Relaxed structures: In2SnBi2

The amount of Al in In2SnBi2 was varied, by putting it in place of one Sn atom in cells of 40 and 20 atoms. In each cell the atoms and the lattice relaxed.

In2SnBi2 (C2/m), relaxed in HSE06:
{"group": "C2/m", "cell": {"a": 9.56, "b": 5.59, "c": 11.532, "beta": 108.66}, "sites": [["Bi", "4i", 0.0527, 0.5, 0.6611], ["Bi", "4i", 0.1574, 0.5, 0.9753], ["In", "4i", 0.0512, 0, 0.1495], ["In", "4i", 0.1467, 0, 0.4366], ["Sn", "4i", 0.2421, 0, 0.7215]]}

Al substituting for Sn in In2SnBi2 (C2/m), 12.5% Al, relaxed in PBEsol (doubtful: the cells may differ in a second way, such as a distortion that only some of them made, so their differences needn't come from the stated change):
40
Lattice="9.5229 5.4999 0.2063 -9.5229 5.4999 -0.2063 6.111 0 10.8927" pbc="T T T"
Bi -6.394 5.5 0.041
Bi -1.568 2.718 0.131
Bi -1.568 8.282 0.131
Bi 3.165 5.5 0.258
In 4.737 2.741 1.648
In -0.05 5.5 1.551
In 4.737 8.258 1.648
In 9.478 5.5 1.991
Sn 1.581 2.849 3.001
Sn 1.581 8.151 3.001
Sn -3.25 5.5 3.148
Sn 6.169 5.5 3.115
Bi -6.565 5.5 3.41
Bi -1.596 2.638 3.507
Bi -1.596 8.361 3.507
Bi 3.083 5.5 3.991
In -0.235 5.5 4.606
In 4.728 2.637 4.704
In 4.728 8.363 4.704
In 9.409 5.5 5.172
In 1.526 2.864 6.055
In 1.526 8.136 6.055
In -3.314 5.5 6.22
In 6.078 5.5 6.166
Bi 7.931 3.004 7.28
Bi 3.008 5.5 7.348
Bi 7.931 7.996 7.28
Bi 12.245 5.5 7.385
Sn -0.292 5.5 7.649
Sn 4.656 2.648 7.745
Sn 4.656 8.351 7.745
Al 9.345 5.5 8.173
In 1.415 2.792 9.14
In 1.415 8.208 9.14
In -3.386 5.5 9.238
In 6.095 5.5 9.249
Bi 7.724 2.773 10.616
Bi 7.724 8.227 10.616
Bi 12.432 5.5 10.733
Bi 2.934 5.5 10.753

Al substituting for Sn in In2SnBi2 (C2/m), 12.5% Al, relaxed in HSE06 (doubtful: the cells may differ in a second way, such as a distortion that only some of them made, so their differences needn't come from the stated change):
40
Lattice="9.6283 5.5604 0.2114 -9.6283 5.5604 -0.2114 6.1818 0 11.015" pbc="T T T"
Bi -3.209 5.56 -0.069
Bi -6.492 5.56 -0.022
Bi -1.572 2.719 0.088
Bi -1.572 8.402 0.088
Bi 3.202 5.56 0.252
In -0.071 5.56 1.553
In 4.798 2.752 1.661
In 4.798 8.369 1.661
In 9.588 5.56 2.013
Sn 1.611 2.905 3.07
Sn 1.611 8.216 3.07
Sn -3.281 5.56 3.205
Sn 6.209 5.56 3.171
Bi -6.685 5.56 3.362
Bi -1.585 2.616 3.479
Bi -1.585 8.505 3.479
Bi 3.12 5.56 4.089
In -0.279 5.56 4.629
In 4.802 2.627 4.74
In 4.802 8.494 4.74
In 9.521 5.56 5.233
In 1.532 2.882 6.134
In 1.532 8.238 6.134
In 6.169 5.56 6.238
In -3.348 5.56 6.319
Bi 8.047 3.092 7.435
Bi 3.048 5.56 7.361
Bi 8.047 8.028 7.435
Bi 12.319 5.56 7.531
Sn -0.299 5.56 7.688
Sn 4.711 2.666 7.799
Sn 4.711 8.455 7.799
Al 9.452 5.56 8.323
In 1.467 2.89 9.255
In 1.467 8.231 9.255
In -3.415 5.56 9.362
In 6.094 5.56 9.358
Bi 7.823 2.833 10.754
Bi 7.823 8.288 10.754
Bi 12.546 5.56 10.86

Al substituting for Sn in In2SnBi2 (C2/m), 25% Al, relaxed in PBEsol:
20
Lattice="0 5.7688 0 -9.0532 0 0.1309 0.9049 2.8844 10.7269" pbc="T T T"
Bi -6.147 5.769 0.527
In -4.44 2.884 1.661
In -0.206 5.769 1.673
Sn -3.201 5.769 2.987
Sn -7.59 2.884 3.105
Bi -1.635 2.884 3.633
Bi -6.382 5.769 3.786
In -4.693 2.884 4.766
In -0.412 5.769 4.847
In -3.552 5.769 6.113
In -7.572 2.884 6.152
Bi -1.569 2.884 7.003
Bi -6.915 5.769 7.335
Al -0.777 5.769 7.743
Sn -4.653 2.884 7.867
In -3.605 5.769 9.109
In -8.023 2.884 9.25
Bi -2.134 2.884 10.443
Bi -6.437 5.769 10.61
Bi -0.636 5.769 10.696

Al substituting for Sn in In2SnBi2 (C2/m), 25% Al, relaxed in HSE06:
20
Lattice="0 5.8055 0 -9.2665 0 0.2216 0.8211 2.9028 10.8937" pbc="T T T"
Bi -6.365 5.805 0.559
In -4.605 2.903 1.675
In -0.248 5.806 1.665
Sn -3.191 5.806 3.124
Sn -7.898 2.903 3.355
Bi -6.393 5.806 3.689
Bi -1.754 2.903 3.811
In -4.846 2.903 4.81
In -0.247 5.806 4.898
In -3.482 5.806 6.252
In -7.58 2.903 6.431
Bi -1.569 2.903 7.069
Bi -7.348 5.806 7.652
Sn -4.526 2.903 7.93
Al -0.913 5.805 7.869
In -4.034 5.806 9.266
In -8.447 2.903 9.529
Bi -2.428 2.903 10.742
Bi -0.94 5.806 10.757
Bi -6.82 5.805 10.964
